Relaxed structures: TiMnGaC

One point defect at a time was put into TiMnGaC: Mn interstitial; Ga interstitial. The perfect cell has 32 atoms. Its lattice was held, and the atoms relaxed.

A neutral Mn interstitial in TiMnGaC (P63mc), 32-atom cell, spin-polarized, relaxed in PBEsol:
33
Lattice="5.9041 0 0 -2.952 5.1131 0 0 0 12.5044" pbc="T T T"
Ti -0.008 1.57 0.003
Ti 1.454 4.103 0.003
Ti 2.887 1.587 0.09
Ti -1.454 4.094 0.109
Ga 1.062 0.617 2.222
Ga 4.53 2.005 2.226
Mn 0.712 2.843 2.248
Ga 2.815 3.651 2.222
Ga 0.392 5.067 2.227
Mn 2.873 1.595 4.174
Mn -1.454 4.093 4.18
Mn -0.007 1.608 4.311
Mn 1.422 4.083 4.311
C 4.385 2.411 5.119
C -0.029 4.991 5.119
C 2.937 4.967 5.11
C 1.452 2.416 5.181
Ti 1.449 0.699 6.333
Ti 4.402 0.713 6.326
Ti 2.937 3.276 6.333
Ti -0.038 3.276 6.358
Ga -0.023 1.554 8.5
Ga 2.933 1.561 8.498
Ga -1.512 4.127 8.505
Ga 1.46 4.124 8.5
Mn -0.038 3.276 10.441
Mn 1.467 0.694 10.462
Mn 4.403 0.712 10.459
Mn 2.951 3.263 10.462
C 1.454 2.414 11.298
C 4.394 2.413 11.344
C -0.027 4.982 11.344
C 2.955 4.956 11.341

A neutral Mn interstitial in TiMnGaC (P63mc), 32-atom cell, spin-polarized, relaxed in r2SCAN (doubtful):
33
Lattice="5.9696 0 0 -2.9848 5.1698 0 0 0 12.8276" pbc="T T T"
Ti -0.015 1.575 0.008
Ti 1.479 4.163 0.01
Ti 2.914 1.608 0.149
Ti -1.458 4.133 0.154
Ga 1.074 0.614 2.253
Ga 4.576 2.003 2.256
Mn 0.699 2.884 2.252
Ga 2.857 3.685 2.254
Ga 0.404 5.134 2.257
Mn 2.937 1.594 4.282
Mn -1.49 4.151 4.278
Mn -0.043 1.584 4.412
Mn 1.456 4.181 4.411
C 4.45 2.438 5.325
C 1.448 2.455 5.298
C -0.021 5.033 5.326
C 2.972 5.021 5.3
Ti 1.473 0.721 6.513
Ti 4.452 0.72 6.528
Ti -0.039 3.313 6.532
Ti 2.962 3.3 6.512
Ga -0.019 1.58 8.673
Ga 2.976 1.573 8.669
Ga -1.539 4.179 8.666
Ga 1.472 4.163 8.672
Mn 1.493 0.7 10.716
Mn 4.438 0.729 10.711
Mn -0.049 3.32 10.693
Mn 2.99 3.294 10.716
C 1.47 2.442 11.61
C 2.99 5.011 11.632
C 4.442 2.438 11.669
C -0.025 5.04 11.67

A neutral Ga interstitial in TiMnGaC (P63mc), 32-atom cell, spin-polarized, relaxed in PBEsol (doubtful: the result may have an error that comes from the set-up or the analysis):
{"group": "P3", "cell": {"a": 5.904, "c": 12.504}, "sites": [["C", "1b", "1/3", "2/3", 0.4061], ["C", "1b", "1/3", "2/3", 0.9022], ["C", "3d", 0.3351, 0.1668, 0.4067], ["C", "3d", 0.337, 0.1661, 0.8998], ["Ga", "1a", 0, 0, 0.675], ["Ga", "1b", "1/3", "2/3", 0.1804], ["Ga", "1c", "2/3", "1/3", 0.1756], ["Ga", "3d", 0.0001, 0.4994, 0.6748], ["Ga", "3d", 0.0051, 0.2373, 0.1703], ["Mn", "1a", 0, 0, 0.3412], ["Mn", "1c", "2/3", "1/3", 0.8311], ["Mn", "3d", 0.1685, 0.8308, 0.8304], ["Mn", "3d", 0.5, 0.4986, 0.3346], ["Ti", "1a", 0, 0, 0.9891], ["Ti", "1c", "2/3", "1/3", 0.5032], ["Ti", "3d", 0.0005, 0.5063, 0.0011], ["Ti", "3d", 0.1664, 0.8326, 0.5028]]}

A neutral Ga interstitial in TiMnGaC (P63mc), 32-atom cell, spin-polarized, relaxed in r2SCAN (doubtful):
{"group": "P3", "cell": {"a": 5.97, "c": 12.828}, "sites": [["C", "1b", "1/3", "2/3", 0.4172], ["C", "1b", "1/3", "2/3", 0.9093], ["C", "3d", 0.3306, 0.1649, 0.4124], ["C", "3d", 0.3357, 0.1656, 0.9042], ["Ga", "1a", 0, 0, 0.6713], ["Ga", "1b", "1/3", "2/3", 0.1743], ["Ga", "1c", "2/3", "1/3", 0.1724], ["Ga", "3d", 0.0069, 0.2389, 0.1679], ["Ga", "3d", 0.4993, 0.0039, 0.6706], ["Mn", "1a", 0, 0, 0.338], ["Mn", "1c", "2/3", "1/3", 0.8307], ["Mn", "3d", 0.0006, 0.5002, 0.3307], ["Mn", "3d", 0.1699, 0.34, 0.8282], ["Ti", "1a", 0, 0, 0.9902], ["Ti", "1c", "2/3", "1/3", 0.5012], ["Ti", "3d", 0.1667, 0.8317, 0.5036], ["Ti", "3d", 0.4934, 0.4933, 0.0028]]}
